Relaxed structures: PdAl

In PdAl, one Pd atom in 16 was replaced by Cu or Ag. All runs used one cell of 32 atoms, in which the atoms and the lattice relaxed.

Cu substituting for Pd in PdAl (P213), 1 in 16, relaxed in r2SCAN:
{"group": "R3", "cell": {"a": 13.739, "c": 8.411}, "sites": [["Al", "3a", 0, 0, 0.5964], ["Al", "9b", 0.02, 0.3847, 0.1356], ["Al", "9b", 0.0205, 0.8852, 0.1368], ["Al", "9b", 0.0312, 0.8129, 0.4688], ["Al", "9b", 0.1668, 0.3339, 0.9271], ["Al", "9b", 0.1863, 0.718, 0.4669], ["Cu", "3a", 0, 0, 0.8979], ["Pd", "9b", 0.0001, 0.4995, 0.8974], ["Pd", "9b", 0.0488, 0.1989, 0.7027], ["Pd", "9b", 0.0494, 0.7003, 0.6999], ["Pd", "9b", 0.1327, 0.015, 0.3681], ["Pd", "9b", 0.1544, 0.4537, 0.6986]]}

Cu substituting for Pd in PdAl (P213), 1 in 16, relaxed in PBEsol:
{"group": "R3", "cell": {"a": 13.702, "c": 8.387}, "sites": [["Al", "3a", 0, 0, 0.5961], ["Al", "9b", 0.0201, 0.3848, 0.1357], ["Al", "9b", 0.0206, 0.8851, 0.1369], ["Al", "9b", 0.0312, 0.8128, 0.4688], ["Al", "9b", 0.1667, 0.3338, 0.9269], ["Al", "9b", 0.1865, 0.718, 0.467], ["Cu", "3a", 0, 0, 0.8979], ["Pd", "9b", 0, 0.4994, 0.8972], ["Pd", "9b", 0.0487, 0.199, 0.7027], ["Pd", "9b", 0.0494, 0.7004, 0.7], ["Pd", "9b", 0.1326, 0.0149, 0.3682], ["Pd", "9b", 0.1545, 0.4537, 0.6988]]}

Cu substituting for Pd in PdAl (P213), 1 in 16, relaxed in r2SCAN+rVV10:
{"group": "R3", "cell": {"a": 13.705, "c": 8.387}, "sites": [["Al", "3a", 0, 0, 0.5965], ["Al", "9b", 0.02, 0.3847, 0.1356], ["Al", "9b", 0.0204, 0.8852, 0.1367], ["Al", "9b", 0.0313, 0.8129, 0.4687], ["Al", "9b", 0.1668, 0.3339, 0.9271], ["Al", "9b", 0.1864, 0.718, 0.4669], ["Cu", "3a", 0, 0, 0.898], ["Pd", "9b", 0.0001, 0.4995, 0.8975], ["Pd", "9b", 0.0488, 0.1989, 0.7027], ["Pd", "9b", 0.0495, 0.7003, 0.6999], ["Pd", "9b", 0.1327, 0.0151, 0.3681], ["Pd", "9b", 0.1543, 0.4536, 0.6986]]}

Cu substituting for Pd in PdAl (P213), 1 in 16, relaxed in HSE06:
{"group": "R3", "cell": {"a": 13.738, "c": 8.419}, "sites": [["Al", "3a", 0, 0, 0.5946], ["Al", "9b", 0.0204, 0.3849, 0.136], ["Al", "9b", 0.021, 0.8849, 0.1383], ["Al", "9b", 0.0309, 0.8124, 0.4692], ["Al", "9b", 0.1666, 0.3336, 0.9261], ["Al", "9b", 0.1865, 0.7186, 0.4667], ["Cu", "3a", 0, 0, 0.8968], ["Pd", "9b", 0.0001, 0.4993, 0.8961], ["Pd", "9b", 0.0485, 0.1992, 0.703], ["Pd", "9b", 0.049, 0.7006, 0.7001], ["Pd", "9b", 0.1325, 0.0143, 0.3684], ["Pd", "9b", 0.1556, 0.4544, 0.6989]]}

Ag substituting for Pd in PdAl (P213), 1 in 16, relaxed in r2SCAN:
{"group": "R3", "cell": {"a": 13.775, "c": 8.463}, "sites": [["Ag", "3a", 0, 0, 0.8987], ["Al", "3a", 0, 0, 0.5892], ["Al", "9b", 0.001, 0.5002, 0.5935], ["Al", "9b", 0.0194, 0.3842, 0.1357], ["Al", "9b", 0.0202, 0.8821, 0.1422], ["Al", "9b", 0.0309, 0.8131, 0.4692], ["Al", "9b", 0.1844, 0.7211, 0.4653], ["Pd", "9b", 0.0492, 0.7002, 0.6997], ["Pd", "9b", 0.0493, 0.1998, 0.7007], ["Pd", "9b", 0.1337, 0.0152, 0.3676], ["Pd", "9b", 0.1537, 0.4526, 0.7001], ["Pd", "9b", 0.1657, 0.3334, 0.23]]}

Ag substituting for Pd in PdAl (P213), 1 in 16, relaxed in PBEsol:
{"group": "R3", "cell": {"a": 13.736, "c": 8.435}, "sites": [["Ag", "3a", 0, 0, 0.8984], ["Al", "3a", 0, 0, 0.5892], ["Al", "9b", 0.0011, 0.5002, 0.5934], ["Al", "9b", 0.0196, 0.3843, 0.1357], ["Al", "9b", 0.0203, 0.8824, 0.1419], ["Al", "9b", 0.0309, 0.8129, 0.4692], ["Al", "9b", 0.1846, 0.7209, 0.4655], ["Pd", "9b", 0.0491, 0.7003, 0.6998], ["Pd", "9b", 0.0492, 0.1999, 0.7007], ["Pd", "9b", 0.1336, 0.015, 0.3676], ["Pd", "9b", 0.1538, 0.4526, 0.7002], ["Pd", "9b", 0.1658, 0.3335, 0.2299]]}

Ag substituting for Pd in PdAl (P213), 1 in 16, relaxed in r2SCAN+rVV10:
{"group": "R3", "cell": {"a": 13.737, "c": 8.44}, "sites": [["Ag", "3a", 0, 0, 0.8987], ["Al", "3a", 0, 0, 0.5894], ["Al", "9b", 0.001, 0.5002, 0.5936], ["Al", "9b", 0.0194, 0.3842, 0.1357], ["Al", "9b", 0.0201, 0.8822, 0.1421], ["Al", "9b", 0.031, 0.8131, 0.4691], ["Al", "9b", 0.1845, 0.721, 0.4653], ["Pd", "9b", 0.0492, 0.7001, 0.6997], ["Pd", "9b", 0.0494, 0.1998, 0.7007], ["Pd", "9b", 0.1337, 0.0152, 0.3676], ["Pd", "9b", 0.1536, 0.4526, 0.7001], ["Pd", "9b", 0.1658, 0.3334, 0.2301]]}

Ag substituting for Pd in PdAl (P213), 1 in 16, relaxed in HSE06:
{"group": "R3", "cell": {"a": 13.774, "c": 8.465}, "sites": [["Ag", "3a", 0, 0, 0.8972], ["Al", "3a", 0, 0, 0.5877], ["Al", "9b", 0.0012, 0.5003, 0.5926], ["Al", "9b", 0.02, 0.3845, 0.136], ["Al", "9b", 0.0207, 0.8822, 0.1428], ["Al", "9b", 0.0305, 0.8126, 0.4697], ["Al", "9b", 0.1847, 0.7216, 0.4655], ["Pd", "9b", 0.0487, 0.7005, 0.7001], ["Pd", "9b", 0.0489, 0.2002, 0.7011], ["Pd", "9b", 0.1333, 0.0144, 0.3678], ["Pd", "9b", 0.1547, 0.4531, 0.7005], ["Pd", "9b", 0.1657, 0.3334, 0.2288]]}
